FeNiO2F2 (Pc)

The starting structure is that of FeOF (Pmc21), with the Fe on one of its sites replaced by Ni.

VASP relaxed the atoms and the lattice in PBE+U, with PBE PAW potentials (O, F, Fe_pv, Ni_pv), a 520 eV cutoff, Gaussian smearing of 0.05 eV, U = 5.3 eV on Fe d, U = 6.2 eV on Ni d and 4×4×4 k-points along the computed cell's own vectors. r2SCAN was run once at that geometry, with no U, from the same starting spins. The spins are collinear and spin–orbit coupling is left out, so no moment has an orbital part. An atom's moment is the part within a sphere round it, so the atoms' moments needn't add up to the cell's. In a test, such moments on V to Ni lay typically 0.2 to 0.4 μB from measured ordered moments. In a test, a search of spin orders like the one below ended with antiparallel spins for three in four known antiferromagnets, and with parallel ones for seven in eight ferromagnets.

Computing times, on virtual CPUs of a shared server
Method | k-points | Work | Runs | Total CPU time
PBE+U (VASP) | 4×4×4 | 1 cell of 24 atoms, relaxed | 16 | 16 h
r2SCAN (VASP) | 4×4×4 | 1 cell of 24 atoms, fixed geometry | 1 | 2.4 h
A total includes any relaxation, mostly from another method's geometry, and further runs for band edges, spin states, other properties or references, whose cells and meshes can differ.

The PBE+U formation energy is against the pure elements, each relaxed by the same method but with no U on Fe or Ni. It includes the fitted corrections of Wang et al. (2021) that the Materials Project uses: −0.687 eV for each O, −0.462 eV for each F, −2.256 eV for each Fe and −2.541 eV for each Ni. In a test on known compounds, such values lay typically 0.05 eV per atom from measured enthalpies, and over 0.18 in one case of ten. It doesn't show whether the crystal is stable against other compounds.

The crystal is monoclinic (Pc). Its 24-atom cell in extended XYZ format, in Å:
24
Lattice="-6.1686 0 -0.0802 -0.0851 0 -6.4946 0 -6.628 0" pbc="T T T"
O -4.634 -2.931 -3.322
O -0.036 -4.961 -1.939
O -0.079 -1.667 -5.186
O -4.591 -3.697 -0.074
O -1.55 -2.931 -3.281
O -3.121 -4.961 -1.979
O -3.163 -1.667 -5.226
O -1.507 -3.697 -0.034
F -4.753 -6.279 -6.52
F -6.218 -5.023 -4.641
F -6.175 -1.605 -1.393
F -4.711 -0.349 -3.272
F -1.669 -6.279 -6.48
F -3.134 -5.023 -4.601
F -3.091 -1.605 -1.353
F -1.626 -0.349 -3.232
Fe -0.008 -4.827 -0.092
Fe -0.051 -1.801 -3.339
Fe -3.093 -4.827 -0.132
Fe -3.135 -1.801 -3.379
Ni -4.653 -4.917 -3.232
Ni -4.696 -1.711 -6.479
Ni -1.569 -4.917 -3.192
Ni -1.612 -1.711 -6.439

Spin moments in μB, in the same order of atoms:
PBE+U: −0.17 −0.22 0.22 0.17 0.17 0.22 −0.22 −0.17 −0.01 0.03 −0.03 0.01 0.01 −0.03 0.03 −0.01 4.12 −4.12 −4.12 4.12 1.73 −1.73 −1.73 1.73
r2SCAN: −0.03 −0.06 0.06 0.03 0.03 0.06 −0.06 −0.03 −0.02 0.02 −0.02 0.02 0.02 −0.02 0.02 −0.02 3.68 −3.68 −3.68 3.68 1.54 −1.54 −1.54 1.54

Property | Method and value
Net spin moment of the 24-atom cell | PBE+U gives 0.00 μB, r2SCAN gives 0.00 μB
Formation energy | PBE+U gives −1.741 eV/atom
Volume | PBE+U gives 11.06 Å³ per atom

In PBE+U the state given has antiparallel spins that cancel, and a gap at the computed k-points. Its spins started with sizes of 5 μB on Fe and 3 μB on Ni. The cell was doubled to hold this order. The crystal was first relaxed from a start with parallel spins, and two other patterns of signs were then tried at that geometry. The lower lay 16 meV per atom of Fe or Ni below the first state, so it was relaxed in its turn and is the one given. The first had parallel spins, with a net moment of 24.00 μB for this cell. An order that wasn't tried may lie lower. The relaxation kept the symmetry of the atoms and their starting spins. Any distortions of under 0.02 Å were then averaged out. The crystal started in the space group Pmc21 and ended in Pc. That change may belong to this one state at 0 K, and need not be seen in a sample.